Relaxed structures: WSeTe

Biaxial strain was applied to WSeTe in the (100) plane. Positive strain is tensile. Indices refer to the conventional cell of the ordered crystal (C2/m). The atoms and the rest of the lattice relaxed, so that the only stress is the imposed one.

WSeTe (C2/m), relaxed in optB88-vdW (VASP):
{"group": "C2/m", "cell": {"a": 15.111, "b": 3.385, "c": 6.281, "beta": 114.49}, "sites": [["Se", "4i", 0.1124, 0.5, 0.2833], ["Te", "4i", 0.1378, 0, 0.8185], ["W", "4i", 0.2424, 0, 0.3159]]}

WSeTe (C2/m), relaxed in optPBE-vdW (VASP):
{"group": "C2/m", "cell": {"a": 15.425, "b": 3.398, "c": 6.304, "beta": 114.08}, "sites": [["Se", "4i", 0.1152, 0.5, 0.2859], ["Te", "4i", 0.14, 0, 0.8205], ["W", "4i", 0.2426, 0, 0.3161]]}

WSeTe (C2/m), relaxed in HSE06+D3(BJ) (our DFT code):
{"group": "C2/m", "cell": {"a": 14.155, "b": 3.299, "c": 6.171, "beta": 115.4}, "sites": [["Se", "4i", 0.1051, 0.5, 0.9349], ["Te", "4i", 0.1319, 0, 0.4519], ["W", "4i", 0.2421, 0, 0.17]]}

WSeTe (C2/m), relaxed in vdW-DF-cx (SIESTA):
{"group": "C2/m", "cell": {"a": 14.827, "b": 3.354, "c": 6.231, "beta": 114.62}, "sites": [["Se", "4i", 0.108, 0.5, 0.9367], ["Te", "4i", 0.1344, 0, 0.4548], ["W", "4i", 0.2419, 0, 0.1679]]}

WSeTe (C2/m), -1% biaxial strain in the (100) plane, relaxed in r2SCAN+D3(BJ) (our DFT code):
{"group": "C2/m", "cell": {"a": 15.063, "b": 3.323, "c": 6.171, "beta": 114.14}, "sites": [["Se", "4i", 0.1136, 0.5, 0.9433], ["Te", "4i", 0.1376, 0, 0.4567], ["W", "4i", 0.2427, 0, 0.1702]]}

WSeTe (C2/m), -1% biaxial strain in the (100) plane, relaxed in rVV10 (our DFT code):
{"group": "C2/m", "cell": {"a": 15.143, "b": 3.376, "c": 6.276, "beta": 114.23}, "sites": [["Se", "4i", 0.1114, 0.5, 0.9415], ["Te", "4i", 0.1358, 0, 0.4561], ["W", "4i", 0.2424, 0, 0.1696]]}

WSeTe (C2/m), -1% biaxial strain in the (100) plane, relaxed in optPBE-vdW (VASP):
{"group": "C2/m", "cell": {"a": 15.515, "b": 3.364, "c": 6.24, "beta": 113.59}, "sites": [["Se", "4i", 0.1157, 0.5, 0.2873], ["Te", "4i", 0.1397, 0, 0.821], ["W", "4i", 0.2427, 0, 0.3155]]}

WSeTe (C2/m), -1% biaxial strain in the (100) plane, relaxed in HSE06+D3(BJ) (our DFT code):
{"group": "C2/m", "cell": {"a": 14.264, "b": 3.266, "c": 6.109, "beta": 114.82}, "sites": [["Se", "4i", 0.106, 0.5, 0.9361], ["Te", "4i", 0.1315, 0, 0.4514], ["W", "4i", 0.2422, 0, 0.1708]]}

WSeTe (C2/m), -1% biaxial strain in the (100) plane, relaxed in vdW-DF-cx (SIESTA):
{"group": "C2/m", "cell": {"a": 14.93, "b": 3.319, "c": 6.168, "beta": 114.14}, "sites": [["Se", "4i", 0.1086, 0.5, 0.9366], ["Te", "4i", 0.1339, 0, 0.4538], ["W", "4i", 0.242, 0, 0.1687]]}

WSeTe (C2/m), -2% biaxial strain in the (100) plane, relaxed in r2SCAN+D3(BJ) (our DFT code):
{"group": "C2/m", "cell": {"a": 15.125, "b": 3.289, "c": 6.11, "beta": 113.5}, "sites": [["Se", "4i", 0.1141, 0.5, 0.9448], ["Te", "4i", 0.137, 0, 0.457], ["W", "4i", 0.2428, 0, 0.1712]]}

WSeTe (C2/m), -2% biaxial strain in the (100) plane, relaxed in rVV10 (our DFT code):
{"group": "C2/m", "cell": {"a": 15.244, "b": 3.342, "c": 6.213, "beta": 113.78}, "sites": [["Se", "4i", 0.112, 0.5, 0.9416], ["Te", "4i", 0.1353, 0, 0.4551], ["W", "4i", 0.2425, 0, 0.1704]]}

WSeTe (C2/m), -2% biaxial strain in the (100) plane, relaxed in optPBE-vdW (VASP):
{"group": "C2/m", "cell": {"a": 15.59, "b": 3.33, "c": 6.178, "beta": 113.12}, "sites": [["Se", "4i", 0.1161, 0.5, 0.9458], ["Te", "4i", 0.139, 0, 0.4587], ["W", "4i", 0.2428, 0, 0.1708]]}

WSeTe (C2/m), -2% biaxial strain in the (100) plane, relaxed in HSE06+D3(BJ) (our DFT code):
{"group": "C2/m", "cell": {"a": 14.35, "b": 3.233, "c": 6.048, "beta": 114.24}, "sites": [["Se", "4i", 0.1067, 0.5, 0.9372], ["Te", "4i", 0.1311, 0, 0.4512], ["W", "4i", 0.2423, 0, 0.1717]]}

WSeTe (C2/m), -2% biaxial strain in the (100) plane, relaxed in vdW-DF-cx (SIESTA):
{"group": "C2/m", "cell": {"a": 15.034, "b": 3.285, "c": 6.106, "beta": 113.47}, "sites": [["Se", "4i", 0.1096, 0.5, 0.9385], ["Te", "4i", 0.1334, 0, 0.4539], ["W", "4i", 0.2422, 0, 0.1699]]}

WSeTe (C2/m), -3% biaxial strain in the (100) plane, relaxed in r2SCAN+D3(BJ) (our DFT code):
{"group": "C2/m", "cell": {"a": 15.178, "b": 3.256, "c": 6.048, "beta": 112.8}, "sites": [["Se", "4i", 0.1146, 0.5, 0.9466], ["Te", "4i", 0.136, 0, 0.4572], ["W", "4i", 0.2429, 0, 0.1721]]}

WSeTe (C2/m), -3% biaxial strain in the (100) plane, relaxed in rVV10 (our DFT code):
{"group": "C2/m", "cell": {"a": 15.329, "b": 3.308, "c": 6.15, "beta": 113.14}, "sites": [["Se", "4i", 0.1127, 0.5, 0.9427], ["Te", "4i", 0.1345, 0, 0.455], ["W", "4i", 0.2426, 0, 0.1713]]}

WSeTe (C2/m), -3% biaxial strain in the (100) plane, relaxed in optB88-vdW (VASP):
{"group": "C2/m", "cell": {"a": 15.366, "b": 3.284, "c": 6.093, "beta": 112.69}, "sites": [["Se", "4i", 0.1141, 0.5, 0.9453], ["Te", "4i", 0.136, 0, 0.4573], ["W", "4i", 0.2427, 0, 0.1713]]}

WSeTe (C2/m), -3% biaxial strain in the (100) plane, relaxed in optPBE-vdW (VASP):
{"group": "C2/m", "cell": {"a": 15.631, "b": 3.296, "c": 6.115, "beta": 112.32}, "sites": [["Se", "4i", 0.1166, 0.5, 0.9481], ["Te", "4i", 0.138, 0, 0.4595], ["W", "4i", 0.2429, 0, 0.1717]]}

WSeTe (C2/m), -3% biaxial strain in the (100) plane, relaxed in HSE06+D3(BJ) (our DFT code):
{"group": "C2/m", "cell": {"a": 14.431, "b": 3.2, "c": 5.987, "beta": 113.62}, "sites": [["Se", "4i", 0.1075, 0.5, 0.9385], ["Te", "4i", 0.1303, 0, 0.4513], ["W", "4i", 0.2424, 0, 0.1727]]}

WSeTe (C2/m), -3% biaxial strain in the (100) plane, relaxed in vdW-DF-cx (SIESTA):
{"group": "C2/m", "cell": {"a": 15.095, "b": 3.252, "c": 6.044, "beta": 112.74}, "sites": [["Se", "4i", 0.1102, 0.5, 0.9401], ["Te", "4i", 0.1325, 0, 0.4546], ["W", "4i", 0.2423, 0, 0.171]]}

WSeTe (C2/m), -3% biaxial strain in the (100) plane, other dimensions held, relaxed in r2SCAN+D3(BJ) (our DFT code):
{"group": "C2/m", "cell": {"a": 14.889, "b": 3.256, "c": 6.047, "beta": 113.89}, "sites": [["Se", "4i", 0.1111, 0.5, 0.9398], ["Te", "4i", 0.1337, 0, 0.4526], ["W", "4i", 0.2426, 0, 0.1718]]}

WSeTe (C2/m), -3% biaxial strain in the (100) plane, other dimensions held, relaxed in rVV10 (our DFT code):
{"group": "C2/m", "cell": {"a": 14.974, "b": 3.308, "c": 6.15, "beta": 114.23}, "sites": [["Se", "4i", 0.1087, 0.5, 0.2813], ["Te", "4i", 0.1318, 0, 0.8134], ["W", "4i", 0.2424, 0, 0.3136]]}

WSeTe (C2/m), -3% biaxial strain in the (100) plane, other dimensions held, relaxed in optPBE-vdW (VASP):
{"group": "C2/m", "cell": {"a": 15.343, "b": 3.296, "c": 6.115, "beta": 113.38}, "sites": [["Se", "4i", 0.1132, 0.5, 0.286], ["Te", "4i", 0.1356, 0, 0.8175], ["W", "4i", 0.2427, 0, 0.3139]]}

WSeTe (C2/m), -3% biaxial strain in the (100) plane, other dimensions held, relaxed in HSE06+D3(BJ) (our DFT code):
{"group": "C2/m", "cell": {"a": 14.076, "b": 3.2, "c": 5.986, "beta": 114.72}, "sites": [["Se", "4i", 0.1032, 0.5, 0.9318], ["Te", "4i", 0.1278, 0, 0.4475], ["W", "4i", 0.2421, 0, 0.1725]]}

WSeTe (C2/m), -3% biaxial strain in the (100) plane, other dimensions held, relaxed in vdW-DF-cx (SIESTA):
{"group": "C2/m", "cell": {"a": 14.784, "b": 3.252, "c": 6.044, "beta": 113.83}, "sites": [["Se", "4i", 0.1065, 0.5, 0.9338], ["Te", "4i", 0.1299, 0, 0.4499], ["W", "4i", 0.2421, 0, 0.171]]}
